Relaxed structures: Cs2Li2RhO4

Biaxial strain was applied to Cs2Li2RhO4 in the (001) plane. Positive strain is tensile. Indices refer to the conventional cell of the ordered crystal (Immm). The atoms and the rest of the lattice relaxed, so that the only stress is the imposed one.

Cs2Li2RhO4 (Immm), spin-polarized, relaxed in r2SCAN (VASP):
{"group": "Immm", "cell": {"a": 3.515, "b": 6.241, "c": 13.298}, "sites": [["Cs", "4j", 0, 0.5, 0.1407], ["Li", "4j", 0, 0.5, 0.3791], ["O", "4h", 0, 0.3025, 0.5], ["O", "4i", 0, 0, 0.1499], ["Rh", "2a", 0, 0, 0]]}

Cs2Li2RhO4 (Immm), +1% biaxial strain in the (001) plane, spin-polarized, relaxed in r2SCAN (VASP):
{"group": "Immm", "cell": {"a": 3.55, "b": 6.302, "c": 13.231}, "sites": [["Cs", "4j", 0, 0.5, 0.1404], ["Li", "4j", 0, 0.5, 0.3789], ["O", "4h", 0, 0.3046, 0.5], ["O", "4i", 0, 0, 0.1504], ["Rh", "2a", 0, 0, 0]]}

Cs2Li2RhO4 (Immm), +1% biaxial strain in the (001) plane, spin-polarized, relaxed in PBEsol (VASP):
{"group": "Immm", "cell": {"a": 3.521, "b": 6.196, "c": 13.109}, "sites": [["Cs", "4j", 0, 0.5, 0.1395], ["Li", "4j", 0, 0.5, 0.3757], ["O", "4h", 0, 0.3041, 0.5], ["O", "4i", 0, 0, 0.152], ["Rh", "2a", 0, 0, 0]]}

Cs2Li2RhO4 (Immm), +2% biaxial strain in the (001) plane, spin-polarized, relaxed in r2SCAN (VASP):
{"group": "Immm", "cell": {"a": 3.585, "b": 6.364, "c": 13.16}, "sites": [["Cs", "4j", 0, 0.5, 0.1403], ["Li", "4j", 0, 0.5, 0.3785], ["O", "4h", 0, 0.3067, 0.5], ["O", "4i", 0, 0, 0.1509], ["Rh", "2a", 0, 0, 0]]}

Cs2Li2RhO4 (Immm), +2% biaxial strain in the (001) plane, spin-polarized, relaxed in PBEsol (VASP):
{"group": "Immm", "cell": {"a": 3.556, "b": 6.257, "c": 13.05}, "sites": [["Cs", "4j", 0, 0.5, 0.1393], ["Li", "4j", 0, 0.5, 0.3759], ["O", "4h", 0, 0.3059, 0.5], ["O", "4i", 0, 0, 0.1523], ["Rh", "2a", 0, 0, 0]]}

Cs2Li2RhO4 (Immm), +3% biaxial strain in the (001) plane, spin-polarized, relaxed in r2SCAN (VASP):
{"group": "Immm", "cell": {"a": 3.62, "b": 6.427, "c": 13.094}, "sites": [["Cs", "4j", 0, 0.5, 0.1403], ["Li", "4j", 0, 0.5, 0.3785], ["O", "4h", 0, 0.3086, 0.5], ["O", "4i", 0, 0, 0.1514], ["Rh", "2a", 0, 0, 0]]}

Cs2Li2RhO4 (Immm), +3% biaxial strain in the (001) plane, spin-polarized, relaxed in PBEsol (VASP):
{"group": "Immm", "cell": {"a": 3.591, "b": 6.319, "c": 12.995}, "sites": [["Cs", "4j", 0, 0.5, 0.1393], ["Li", "4j", 0, 0.5, 0.3762], ["O", "4h", 0, 0.3076, 0.5], ["O", "4i", 0, 0, 0.1526], ["Rh", "2a", 0, 0, 0]]}

Cs2Li2RhO4 (Immm), +3% biaxial strain in the (001) plane, other dimensions held, spin-polarized, relaxed in r2SCAN (VASP):
{"group": "Immm", "cell": {"a": 3.62, "b": 6.427, "c": 13.288}, "sites": [["Cs", "4j", 0, 0.5, 0.1399], ["Li", "4j", 0, 0.5, 0.38], ["O", "4h", 0, 0.3085, 0.5], ["O", "4i", 0, 0, 0.1494], ["Rh", "2a", 0, 0, 0]]}

Cs2Li2RhO4 (Immm), +3% biaxial strain in the (001) plane, other dimensions held, spin-polarized, relaxed in PBEsol (VASP):
{"group": "Immm", "cell": {"a": 3.591, "b": 6.319, "c": 13.172}, "sites": [["Cs", "4j", 0, 0.5, 0.1389], ["Li", "4j", 0, 0.5, 0.3773], ["O", "4h", 0, 0.3075, 0.5], ["O", "4i", 0, 0, 0.1507], ["Rh", "2a", 0, 0, 0]]}
